Relaxed structures: Pb4SeS3

In Pb4SeS3, one Se atom in 4 was replaced by Cl, As or Te. All runs used one cell of 32 atoms, in which the atoms and the lattice relaxed.

Cl substituting for Se in Pb4SeS3 (Pm-3m), 1 in 4, relaxed in PBEsol (VASP):
{"group": "Im-3m", "cell": {"a": 11.917}, "sites": [["Cl", "2a", 0, 0, 0], ["Pb", "8c", 0.25, 0.25, 0.25], ["Pb", "12d", 0, 0.25, 0.5], ["Pb", "12e", 0, 0, 0.2546], ["S", "24h", 0, 0.2496, 0.2496], ["Se", "6b", 0, 0, 0.5]]}

As substituting for Se in Pb4SeS3 (Pm-3m), 1 in 4, relaxed in PBEsol (VASP):
{"group": "Im-3m", "cell": {"a": 11.879}, "sites": [["As", "2a", 0, 0, 0], ["Pb", "8c", 0.25, 0.25, 0.25], ["Pb", "12d", 0, 0.25, 0.5], ["Pb", "12e", 0, 0, 0.246], ["S", "24h", 0, 0.2503, 0.2503], ["Se", "6b", 0, 0, 0.5]]}

Te substituting for Se in Pb4SeS3 (Pm-3m), 1 in 4, relaxed in PBEsol (VASP):
{"group": "Im-3m", "cell": {"a": 11.968}, "sites": [["Pb", "8c", 0.25, 0.25, 0.25], ["Pb", "12d", 0, 0.25, 0.5], ["Pb", "12e", 0, 0, 0.2559], ["S", "24h", 0, 0.2504, 0.2504], ["Se", "6b", 0, 0, 0.5], ["Te", "2a", 0, 0, 0]]}
